Relaxed structures: BaSrRu2O6

The amount of N in BaSrRu2O6 was varied, by putting it in place of one O atom (site 2 of 3) in cells of 20 and 10 atoms. In each cell the atoms and the lattice relaxed.

N substituting for O (site 2 of 3) in BaSrRu2O6 (Imm2), 8.33% N, spin-polarized, relaxed in PBE (VASP):
20
Lattice="5.7251 0 0 0 0 -5.7718 0 7.7948 0" pbc="T T T"
Ba 0 0 -5.754
Sr 0 3.897 -5.743
O 2.863 3.897 -5.567
O 1.496 1.744 -4.304
O 4.229 1.744 -4.304
O 1.496 6.051 -4.304
O 4.229 6.051 -4.304
O 0 3.897 -3.149
Sr 2.863 0 -2.98
Ba 2.863 3.897 -2.901
N 0 0 -2.757
Ru 0 1.816 -2.849
Ru 0 5.979 -2.849
O 1.383 2.162 -1.371
O 4.342 2.162 -1.371
O 1.383 5.633 -1.371
O 4.342 5.633 -1.371
O 2.863 0 -0.423
Ru 2.863 1.94 -0.022
Ru 2.863 5.855 -0.022

N substituting for O (site 2 of 3) in BaSrRu2O6 (Imm2), 16.7% N, spin-polarized, relaxed in PBE (VASP):
10
Lattice="5.7791 0 0 2.8895 3.8215 -2.902 2.8895 3.8215 2.902" pbc="T T T"
Ba 2.89 3.821 -2.897
O 4.407 2.125 -1.403
O 7.151 2.125 -1.403
O 4.407 5.518 -1.403
O 7.151 5.518 -1.403
Ru 2.89 2.017 0.026
Sr 5.779 3.821 -0.031
Ru 8.669 5.626 0.026
N 2.89 3.821 0.115
O 5.779 3.821 2.568
